Relaxed structures: TiV2WSi8

One point defect at a time was put into TiV2WSi8: Si vacancy (site 1 of 8); V vacancy (10-fold site). The perfect cell has 36 atoms. Its lattice was held, and the atoms relaxed.

TiV2WSi8 (P2), relaxed in r2SCAN:
{"group": "P2", "cell": {"a": 4.583, "b": 8.106, "c": 4.81, "beta": 118.43}, "sites": [["Si", "1a", 0, 0.149, 0], ["Si", "1a", 0, 0.8411, 0], ["Si", "1b", 0, 0.5949, 0.5], ["Si", "1b", 0, 0.9072, 0.5], ["Si", "1c", 0.5, 0.3479, 0], ["Si", "1c", 0.5, 0.6632, 0], ["Si", "1d", 0.5, 0.0844, 0.5], ["Si", "1d", 0.5, 0.4127, 0.5], ["Ti", "1a", 0, 0.5017, 0], ["V", "1c", 0.5, 0.9986, 0], ["V", "1d", 0.5, 0.7504, 0.5], ["W", "1b", 0, 0.2488, 0.5]]}

TiV2WSi8 (P2), relaxed in PBEsol:
{"group": "P2", "cell": {"a": 4.578, "b": 8.054, "c": 4.81, "beta": 118.41}, "sites": [["Si", "1a", 0, 0.1507, 0], ["Si", "1a", 0, 0.84, 0], ["Si", "1b", 0, 0.5936, 0.5], ["Si", "1b", 0, 0.9081, 0.5], ["Si", "1c", 0.5, 0.3461, 0], ["Si", "1c", 0.5, 0.6644, 0], ["Si", "1d", 0.5, 0.0833, 0.5], ["Si", "1d", 0.5, 0.4143, 0.5], ["Ti", "1a", 0, 0.5013, 0], ["V", "1c", 0.5, 0.9989, 0], ["V", "1d", 0.5, 0.7503, 0.5], ["W", "1b", 0, 0.2491, 0.5]]}

TiV2WSi8 (P2), relaxed in r2SCAN+SOC:
{"group": "P2", "cell": {"a": 4.582, "b": 8.107, "c": 4.809, "beta": 118.42}, "sites": [["Si", "1a", 0, 0.1489, 0], ["Si", "1a", 0, 0.8412, 0], ["Si", "1b", 0, 0.5951, 0.5], ["Si", "1b", 0, 0.9072, 0.5], ["Si", "1c", 0.5, 0.348, 0], ["Si", "1c", 0.5, 0.663, 0], ["Si", "1d", 0.5, 0.0846, 0.5], ["Si", "1d", 0.5, 0.4126, 0.5], ["Ti", "1a", 0, 0.5016, 0], ["V", "1c", 0.5, 0.9985, 0], ["V", "1d", 0.5, 0.7506, 0.5], ["W", "1b", 0, 0.2489, 0.5]]}

A neutral Si vacancy (site 1 of 8) in TiV2WSi8 (P2), 36-atom cell, relaxed in r2SCAN:
35
Lattice="-6.8733 0 -4.2288 6.8749 0 -4.2316 0 -8.1064 0" pbc="T T T"
Si 1.062 -7.344 -6.471
Si 1.115 -4.844 -6.363
W 1.136 -2.022 -6.365
Si -1.155 -0.636 -6.367
V -1.17 -6.083 -6.27
Si -1.153 -3.334 -6.339
Si 2.275 -6.839 -4.28
V 0.001 -8.102 -4.23
Si -2.274 -6.839 -4.181
Si -4.683 -5.479 -4.242
Si 4.685 -5.479 -4.219
Si 0.001 -5.399 -4.23
Ti -2.293 -4.098 -4.222
Ti 2.295 -4.098 -4.238
Si -4.58 -2.823 -4.23
Si 0.001 -2.815 -4.23
Si 4.581 -2.823 -4.23
Si -2.277 -1.219 -4.217
Si 2.279 -1.219 -4.243
V -4.51 -0.02 -4.218
V 4.512 -0.02 -4.242
V 1.171 -6.083 -2.191
Si 3.437 -7.341 -2.116
V -3.437 -6.082 -2.114
Si -1.113 -4.844 -2.097
Si 3.437 -4.811 -2.116
Si -3.437 -3.36 -2.114
Si 1.155 -3.334 -2.121
W -1.135 -2.022 -2.095
W 3.437 -2.004 -2.116
Si -3.437 -0.684 -2.114
Si 1.157 -0.636 -2.093
Si -1.06 -7.344 -1.989
Ti 0 -4.01 0
Si 0 -0.964 0

A neutral Si vacancy (site 1 of 8) in TiV2WSi8 (P2), 36-atom cell, relaxed in PBEsol:
35
Lattice="-6.8675 0 -4.2304 6.8677 0 -4.2312 0 -8.0541 0" pbc="T T T"
Si 1.056 -7.294 -6.483
Si 1.115 -4.793 -6.361
W 1.133 -2.009 -6.366
Si -1.157 -0.627 -6.364
V -1.169 -6.041 -6.274
Si -1.152 -3.329 -6.341
Si 2.273 -6.785 -4.282
V 0 -8.053 -4.231
Si -2.273 -6.785 -4.18
Si -4.688 -5.46 -4.241
Si 4.688 -5.46 -4.221
Si 0 -5.373 -4.231
Ti -2.292 -4.065 -4.224
Ti 2.292 -4.065 -4.237
Si -4.579 -2.792 -4.231
Si 0 -2.781 -4.231
Si 4.579 -2.792 -4.23
Si -2.276 -1.226 -4.217
Si 2.276 -1.226 -4.245
V -4.507 -0.026 -4.223
V 4.508 -0.026 -4.239
V 1.169 -6.041 -2.188
Si 3.434 -7.299 -2.116
V -3.434 -6.037 -2.115
Si -1.115 -4.793 -2.1
Si 3.434 -4.774 -2.116
Si -3.434 -3.349 -2.115
Si 1.153 -3.329 -2.121
W -1.133 -2.009 -2.095
W 3.434 -1.995 -2.116
Si -3.434 -0.662 -2.115
Si 1.157 -0.627 -2.097
Si -1.055 -7.294 -1.978
Ti 0 -3.985 0
Si 0 -0.975 0

A neutral Si vacancy (site 1 of 8) in TiV2WSi8 (P2), 36-atom cell, relaxed in r2SCAN+SOC:
35
Lattice="-6.8719 0 -4.2275 6.8743 0 -4.2317 0 -8.1074 0" pbc="T T T"
Si 1.062 -7.344 -6.47
Si 1.115 -4.845 -6.363
W 1.137 -2.022 -6.365
Si -1.154 -0.634 -6.366
V -1.169 -6.084 -6.269
Si -1.152 -3.336 -6.338
Si 2.275 -6.839 -4.28
V 0.001 -8.104 -4.23
Si -2.273 -6.839 -4.18
Si -4.683 -5.48 -4.241
Si 4.685 -5.48 -4.219
Si 0.001 -5.401 -4.23
Ti -2.292 -4.098 -4.221
Ti 2.295 -4.098 -4.238
Si -4.578 -2.823 -4.229
Si 0.001 -2.814 -4.23
Si 4.581 -2.823 -4.23
Si -2.275 -1.22 -4.216
Si 2.278 -1.22 -4.243
V -4.509 -0.021 -4.217
V 4.512 -0.021 -4.242
V 1.172 -6.084 -2.19
Si 3.437 -7.341 -2.116
V -3.436 -6.082 -2.114
Si -1.112 -4.845 -2.097
Si 3.437 -4.813 -2.116
Si -3.436 -3.361 -2.114
Si 1.155 -3.336 -2.121
W -1.134 -2.022 -2.094
W 3.437 -2.003 -2.116
Si -3.436 -0.684 -2.114
Si 1.156 -0.634 -2.093
Si -1.06 -7.344 -1.989
Ti 0 -4.009 0
Si 0 -0.965 0

A neutral V vacancy (10-fold site) in TiV2WSi8 (P2), 36-atom cell, relaxed in r2SCAN:
35
Lattice="-6.8733 0 -4.2288 6.8749 0 -4.2316 0 -8.1064 0" pbc="T T T"
Si -3.427 -7.39 -6.339
Si 1.147 -7.376 -6.346
V -1.146 -6.091 -6.349
V 3.439 -6.091 -6.342
Si 1.147 -4.823 -6.346
Si -1.143 -3.37 -6.346
Si 3.436 -3.37 -6.345
W -3.419 -2.017 -6.339
W 1.147 -2.033 -6.346
Si -1.135 -0.672 -6.334
Si -4.632 -5.484 -4.274
V -4.562 -8.089 -4.24
V -0.019 -8.089 -4.219
V 4.583 -8.073 -4.231
Si -2.291 -6.814 -4.23
Si 2.229 -6.72 -4.188
Si 0.05 -5.484 -4.185
Si 4.583 -5.385 -4.231
Ti -2.291 -4.09 -4.23
Ti 2.302 -4.055 -4.235
Ti 6.865 -4.055 -4.228
Si -4.581 -2.815 -4.237
Si 0 -2.815 -4.222
Si 4.583 -2.812 -4.231
Si -2.291 -1.205 -4.23
Si 2.294 -1.192 -4.224
Si -1.154 -7.39 -2.121
Si -1.144 -4.777 -2.101
Si 3.436 -4.777 -2.129
Si 1.146 -3.349 -2.115
W -1.162 -2.017 -2.12
Si -3.446 -0.672 -2.126
Si 1.146 -0.691 -2.115
Si 0.063 -6.72 -0.043
Si -0.002 -1.192 -0.007

A neutral V vacancy (10-fold site) in TiV2WSi8 (P2), 36-atom cell, relaxed in PBEsol:
35
Lattice="-6.8675 0 -4.2304 6.8677 0 -4.2312 0 -8.0541 0" pbc="T T T"
Si -3.424 -7.344 -6.339
Si 1.145 -7.332 -6.346
V -1.145 -6.05 -6.349
V 3.434 -6.05 -6.344
Si 1.145 -4.784 -6.346
Si -1.141 -3.36 -6.346
Si 3.431 -3.36 -6.346
W -3.418 -2.005 -6.341
W 1.145 -2.02 -6.346
Si -1.135 -0.66 -6.338
Si -4.629 -5.445 -4.279
V -4.559 -8.04 -4.241
V -0.019 -8.04 -4.22
V 4.579 -8.028 -4.231
Si -2.289 -6.76 -4.231
Si 2.227 -6.675 -4.185
Si 0.05 -5.445 -4.182
Si 4.579 -5.36 -4.231
Ti -2.289 -4.058 -4.231
Ti 2.299 -4.027 -4.235
Ti 6.858 -4.027 -4.227
Si -4.579 -2.783 -4.239
Si 0.001 -2.783 -4.222
Si 4.579 -2.778 -4.231
Si -2.289 -1.211 -4.231
Si 2.291 -1.202 -4.223
Si -1.154 -7.344 -2.123
Si -1.144 -4.741 -2.102
Si 3.434 -4.741 -2.129
Si 1.145 -3.349 -2.115
W -1.161 -2.005 -2.121
Si -3.443 -0.66 -2.123
Si 1.145 -0.667 -2.115
Si 0.062 -6.675 -0.046
Si -0.001 -1.202 -0.008

A neutral V vacancy (10-fold site) in TiV2WSi8 (P2), 36-atom cell, relaxed in r2SCAN+SOC:
35
Lattice="-6.8719 0 -4.2275 6.8743 0 -4.2317 0 -8.1074 0" pbc="T T T"
Si -3.426 -7.391 -6.337
Si 1.147 -7.377 -6.345
V -1.144 -6.091 -6.348
V 3.439 -6.091 -6.342
Si 1.147 -4.824 -6.345
Si -1.142 -3.371 -6.346
Si 3.437 -3.371 -6.344
W -3.419 -2.017 -6.338
W 1.147 -2.034 -6.345
Si -1.134 -0.673 -6.333
Si -4.631 -5.484 -4.273
V -4.561 -8.091 -4.239
V -0.019 -8.091 -4.219
V 4.583 -8.075 -4.231
Si -2.29 -6.814 -4.229
Si 2.229 -6.72 -4.188
Si 0.051 -5.484 -4.185
Si 4.583 -5.385 -4.231
Ti -2.29 -4.091 -4.229
Ti 2.301 -4.055 -4.235
Ti 6.865 -4.055 -4.227
Si -4.58 -2.815 -4.236
Si 0 -2.815 -4.222
Si 4.583 -2.812 -4.231
Si -2.29 -1.205 -4.229
Si 2.294 -1.193 -4.223
Si -1.154 -7.391 -2.12
Si -1.144 -4.778 -2.1
Si 3.436 -4.778 -2.13
Si 1.146 -3.347 -2.115
W -1.161 -2.017 -2.12
Si -3.446 -0.673 -2.125
Si 1.146 -0.691 -2.115
Si 0.064 -6.72 -0.042
Si -0.002 -1.193 -0.007
